Orthorhombic CdPI from first principles

CdPI was built from CdSbI (P21/m) by replacing Sb by P.

The geometry is from rVV10 (our DFT code, 420 eV cutoff) under symmetry constraints. Values from r2SCAN+D3(BJ) (our DFT code) follow a separate relaxation.

Computing times, on virtual CPUs of a shared AMD EPYC server
Method | k-points | One run
rVV10 (our DFT code) | 8×9×4 | 55 s on 1 CPU
r2SCAN+D3(BJ) (our DFT code) | 8×9×4 | 46 s on 1 CPU
rMGGAC (VASP) | 8×9×4 | not given
HISS (our DFT code) | 5×5×2 | 46 s on 2 CPUs
HSE06+D3(BJ) (VASP) | 5×5×2 | not given
One run is the wall time to compute the 6-atom cell from scratch, at fixed geometry with those k-points, plus any analysis of its bands, orbitals and charges, which differs between methods.

A machine-learned potential finds that this structure, once disturbed, distorts and gains at least 54 meV per atom. rVV10: This metal's phonons change too much with the k-mesh or smearing to give. The formation energy's elemental references include the I2 molecule and orthorhombic P. The density of states is a broadened average over interpolated bands, and can be 20% or more from the value at the Fermi level itself. The geometry comes from the rVV10 functional, which tends to make lattice constants too large, by up to about 3%.

data_CdPI
_symmetry_space_group_name_H-M 'Cmcm'
_symmetry_Int_Tables_number 63
_cell_length_a 4.306
_cell_length_b 22.273
_cell_length_c 3.97
_cell_angle_alpha 90
_cell_angle_beta 90
_cell_angle_gamma 90
loop_
_atom_site_label
_atom_site_fract_x
_atom_site_fract_y
_atom_site_fract_z
Cd1 0 0.0935 0.75
P1 0 0.4722 0.25
I1 0 0.1842 0.25

Property | Method and value
Formation energy (eV/atom) | rVV10 gives −0.406, r2SCAN+D3(BJ) gives −0.433
Volume per atom (Å³) | rVV10 gives 31.73, r2SCAN+D3(BJ) gives 31.00
Bulk modulus (GPa) | rVV10 gives 26, r2SCAN+D3(BJ) gives 23
Density of states at E_F (states/eV per atom) | rVV10 gives 0.18, r2SCAN+D3(BJ) gives 0.16
Shear modulus (GPa) | rVV10 gives 8, r2SCAN+D3(BJ) gives 10

It has no band gap in rVV10, and the states at the Fermi level are mainly P p.

At 0 K, rVV10 finds no imaginary vibration at the zone centre.